Relaxed structures: GeS

A uniaxial stress strained GeS along [001]. Positive strain is tensile. The atoms and the rest of the lattice relaxed, so that the only stress is the imposed one.

GeS (Pnma), -2% uniaxial strain along [001], relaxed in rev-vdW-DF2 (VASP):
{"group": "Pnma", "cell": {"a": 10.591, "b": 3.716, "c": 4.191}, "sites": [["Ge", "4c", 0.1236, 0.25, 0.121], ["S", "4c", 0.1491, 0.75, 0.5057]]}

GeS (Pnma), -1% uniaxial strain along [001], relaxed in rev-vdW-DF2 (VASP):
{"group": "Pnma", "cell": {"a": 10.581, "b": 3.701, "c": 4.234}, "sites": [["Ge", "4c", 0.1233, 0.25, 0.1235], ["S", "4c", 0.1493, 0.75, 0.5048]]}

GeS (Pnma), +1% uniaxial strain along [001], relaxed in rev-vdW-DF2 (VASP):
{"group": "Pnma", "cell": {"a": 10.558, "b": 3.67, "c": 4.319}, "sites": [["Ge", "4c", 0.1227, 0.25, 0.1288], ["S", "4c", 0.1497, 0.75, 0.5034]]}

GeS (Pnma), +2% uniaxial strain along [001], relaxed in rev-vdW-DF2 (VASP):
{"group": "Pnma", "cell": {"a": 10.541, "b": 3.657, "c": 4.362}, "sites": [["Ge", "4c", 0.1223, 0.25, 0.1324], ["S", "4c", 0.1499, 0.75, 0.5035]]}

GeS (Pnma), +2% uniaxial strain along [001], other dimensions held, relaxed in rev-vdW-DF2 (VASP):
{"group": "Pnma", "cell": {"a": 10.564, "b": 3.685, "c": 4.362}, "sites": [["Ge", "4c", 0.1229, 0.25, 0.1317], ["S", "4c", 0.1501, 0.75, 0.5021]]}
